Computed properties of Ag2CdGeTe4 (I-4)

The starting structure is a calculated one, made by putting other elements into a structure from the Materials Project or the Crystallography Open Database and relaxing it with the learned potential PET-OMat.

VASP relaxed the cell in HSE06, with PBE PAW potentials (Ge_d, Ag, Cd, Te_GW), a 500 eV cutoff, Gaussian smearing of 0.02 eV, 25% exact exchange screened at 0.2 1/Å, and energies, forces and stresses corrected to twice the k-points along each axis by r2SCAN's change. A copy was also relaxed with r2SCAN (VASP) and the machine-learned potential PET-OMat-S.

Computing times, on virtual CPUs of a shared Intel Xeon server
Method | k-points | One run
HSE06 (VASP) | 3×3×3 | 5.1 min on 12 CPUs
r2SCAN (VASP) | 5×5×5 | 4.2 min on 2 CPUs
r2SCAN+D3(BJ) (VASP) | 5×5×5 | 6.7 min on 1 CPU
mTASK (VASP) | 5×5×5 | 33 min on 1 CPU
revPBE0 (VASP) | 3×3×3 | 6 min on 8 CPUs
PET-OMat-S | n/a | under 1 s on 1 CPU
One run is the wall time to compute the 8-atom cell from scratch, at fixed geometry with those k-points, plus any analysis of its bands, orbitals and charges, which differs between methods. Semilocal runs correct the energies, forces and stresses of HSE06 (VASP) for a coarse k-mesh, and a single run's time leaves them out.

Spin-orbit coupling is left out of the properties listed below, though the crystal holds Te. The HSE06 k-mesh is coarse, which can put its gap about 0.05 eV off.

data_Ag2CdGeTe4
_symmetry_space_group_name_H-M 'I-4'
_symmetry_Int_Tables_number 82
_cell_length_a 6.44
_cell_length_b 6.44
_cell_length_c 12.523
_cell_angle_alpha 90
_cell_angle_beta 90
_cell_angle_gamma 90
loop_
_atom_site_label
_atom_site_fract_x
_atom_site_fract_y
_atom_site_fract_z
Ge1 0 0.5 0.25
Ag1 0 0 0
Ag2 0.5 0 0.25
Cd1 0 0 0.5
Te1 0.2316 0.2612 0.1308

Property | HSE06 | r2SCAN | PET-OMat-S
Band gap (eV) | 0.86 | 0.32 | n/a
Formation energy (eV/atom) | −0.274 | −0.217 | −0.189
Volume per atom (Å³) | 32.46 | 32.26 | 33.27
Bulk modulus (GPa) | n/a | n/a | 38
Harmonic-mean electron mass (m_e) | n/a | 0.047 | n/a

In HSE06 the valence edge is mainly Te p. revPBE0 typically makes a semiconductor's gap 0.6 eV too wide. The hybrid revPBE0 in the program VASP disagrees on the band gap, giving 1.51 eV. Local-orbital PBEsol in the program GPAW disagrees on the band gap, giving 0.00 eV.

At 0 K, PET-OMat-S finds no imaginary vibration in a supercell of 64 atoms.